Relaxed structures: AgCuAl2

Films of AgCuAl2 with (110) faces were cut to different thicknesses. Each has the bulk's composition, and bare surfaces. The in-plane lattice was held at the bulk's, and all atoms relaxed.

AgCuAl2 (P4mm), relaxed in LDA (GPAW):
{"group": "P4mm", "cell": {"a": 2.77, "c": 7.53}, "sites": [["Ag", "1a", 0, 0, 0.0124], ["Al", "1a", 0, 0, 0.4745], ["Al", "1b", 0.5, 0.5, 0.75], ["Cu", "1b", 0.5, 0.5, 0.2632]]}

The (110) surface of AgCuAl2 (P4mm), 4.0 Å film, relaxed in LDA (GPAW):
8
Lattice="7.5301 0 0 0 3.9176 0 0 0 14.9899" pbc="T T F"
Al 3.859 1.959 6.437
Al 1.914 0 6.453
Ag 7.522 1.959 6.525
Cu 5.53 0 6.761
Cu 5.53 1.959 8.229
Ag 7.522 0 8.465
Al 1.914 1.959 8.537
Al 3.859 0 8.553

The (110) surface of AgCuAl2 (P4mm), 6.0 Å film, relaxed in LDA (GPAW):
12
Lattice="7.5301 0 0 0 3.9176 0 0 0 16.9797" pbc="T T F"
Al 1.882 0 6.312
Al 3.973 1.959 6.443
Ag 7.4 1.959 6.564
Cu 5.576 0 6.892
Ag 0.135 0 8.49
Al 3.754 0 8.49
Al 1.902 1.959 8.49
Cu 5.493 1.959 8.49
Cu 5.576 0 10.087
Ag 7.4 1.959 10.415
Al 3.973 1.959 10.537
Al 1.882 0 10.668

The (110) surface of AgCuAl2 (P4mm), 8.0 Å film, relaxed in LDA (GPAW):
16
Lattice="7.5301 0 0 0 3.9176 0 0 0 18.9696" pbc="T T F"
Al 1.903 0 6.388
Al 4.013 1.959 6.477
Ag 7.386 1.959 6.557
Cu 5.551 0 6.824
Al 1.877 1.959 8.43
Al 3.847 0 8.524
Ag 7.527 0 8.516
Cu 5.548 1.959 8.569
Cu 5.548 0 10.401
Al 3.847 1.959 10.446
Al 1.877 0 10.54
Ag 7.527 1.959 10.454
Cu 5.551 1.959 12.146
Ag 7.386 0 12.413
Al 4.013 0 12.492
Al 1.903 1.959 12.581
